Relaxed structures: LaAs

Hydrostatic pressure was applied to LaAs. The atoms and the lattice relaxed at each pressure.

LaAs (Fm-3m), at 1 GPa, relaxed in PBEsol (GPAW):
{"group": "Fm-3m", "cell": {"a": 6.085}, "sites": [["As", "4a", 0, 0, 0], ["La", "4b", 0, 0, 0.5]]}

LaAs (Fm-3m), at 2 GPa, relaxed in PBEsol (GPAW):
{"group": "Fm-3m", "cell": {"a": 6.059}, "sites": [["As", "4a", 0, 0, 0], ["La", "4b", 0, 0, 0.5]]}

LaAs (Fm-3m), at 3 GPa, relaxed in PBEsol (GPAW):
{"group": "Fm-3m", "cell": {"a": 6.034}, "sites": [["As", "4a", 0, 0, 0], ["La", "4b", 0, 0, 0.5]]}

LaAs (Fm-3m), at 4 GPa, relaxed in PBEsol (GPAW):
{"group": "Fm-3m", "cell": {"a": 6.011}, "sites": [["As", "4a", 0, 0, 0], ["La", "4b", 0, 0, 0.5]]}
